Relaxed structures: ZrTiSi2

In ZrTiSi2, every Zr atom was replaced by V or Hf. Each began in the structure of ZrTiSi2, and the atoms and the lattice relaxed within its symmetry.

ZrTiSi2 (Pmmm), unstable to distortion according to a learned potential, relaxed in LDA (GPAW):
{"group": "Pmmm", "cell": {"a": 3.72, "b": 3.84, "c": 4.324}, "sites": [["Si", "1f", 0.5, 0.5, 0], ["Si", "1g", 0, 0.5, 0.5], ["Ti", "1d", 0.5, 0, 0.5], ["Zr", "1a", 0, 0, 0]]}

VTiSi2 (Pmmm), held on the lattice of ZrTiSi2, relaxed in LDA (GPAW):
{"group": "Pmmm", "cell": {"a": 3.721, "b": 3.84, "c": 4.321}, "sites": [["Si", "1f", 0.5, 0.5, 0], ["Si", "1g", 0, 0.5, 0.5], ["Ti", "1d", 0.5, 0, 0.5], ["V", "1a", 0, 0, 0]]}
